Relaxed structures: TaS2

In TaS2, one S atom in 16 was replaced by As, Se or Br. All runs used one cell of 24 atoms, in which the atoms and the lattice relaxed.

As substituting for S in TaS2 (P63/mmc), 1 in 16, relaxed in PBE+D3(BJ) (VASP):
{"group": "P3m1", "cell": {"a": 6.611, "c": 11.988}, "sites": [["As", "1a", 0, 0, 0.6004], ["S", "1a", 0, 0, 0.8819], ["S", "1b", "1/3", "2/3", 0.1208], ["S", "1b", "1/3", "2/3", 0.3816], ["S", "3d", 0.3316, 0.1658, 0.3808], ["S", "3d", 0.3343, 0.1671, 0.1198], ["S", "3d", 0.5, 0.0001, 0.6212], ["S", "3d", 0.5008, 0.0016, 0.8816], ["Ta", "1a", 0, 0, 0.2483], ["Ta", "1b", "1/3", "2/3", 0.7516], ["Ta", "3d", 0.3291, 0.1645, 0.7504], ["Ta", "3d", 0.5001, 0.0003, 0.2513]]}

Se substituting for S in TaS2 (P63/mmc), 1 in 16, relaxed in PBE+D3(BJ) (VASP):
{"group": "P3m1", "cell": {"a": 6.619, "c": 12.091}, "sites": [["S", "1a", 0, 0, 0.8767], ["S", "1b", "1/3", "2/3", 0.1193], ["S", "1b", "1/3", "2/3", 0.3789], ["S", "3d", 0.0014, 0.5007, 0.6222], ["S", "3d", 0.0025, 0.5012, 0.8828], ["S", "3d", 0.3337, 0.1668, 0.378], ["S", "3d", 0.3337, 0.1669, 0.1196], ["Se", "1a", 0, 0, 0.6114], ["Ta", "1a", 0, 0, 0.2486], ["Ta", "1b", "1/3", "2/3", 0.7525], ["Ta", "3d", 0.0012, 0.5006, 0.2489], ["Ta", "3d", 0.343, 0.1715, 0.7526]]}

Br substituting for S in TaS2 (P63/mmc), 1 in 16, relaxed in PBE+D3(BJ) (VASP):
{"group": "P3m1", "cell": {"a": 6.615, "c": 12.149}, "sites": [["Br", "1a", 0, 0, 0.6087], ["S", "1a", 0, 0, 0.8718], ["S", "1b", "1/3", "2/3", 0.1185], ["S", "1b", "1/3", "2/3", 0.3783], ["S", "3d", 0.0023, 0.5011, 0.8845], ["S", "3d", 0.0026, 0.5013, 0.6233], ["S", "3d", 0.3339, 0.1669, 0.1199], ["S", "3d", 0.3347, 0.1674, 0.3765], ["Ta", "1a", 0, 0, 0.2482], ["Ta", "1b", "1/3", "2/3", 0.7545], ["Ta", "3d", 0.0032, 0.5016, 0.2481], ["Ta", "3d", 0.3524, 0.1762, 0.7544]]}
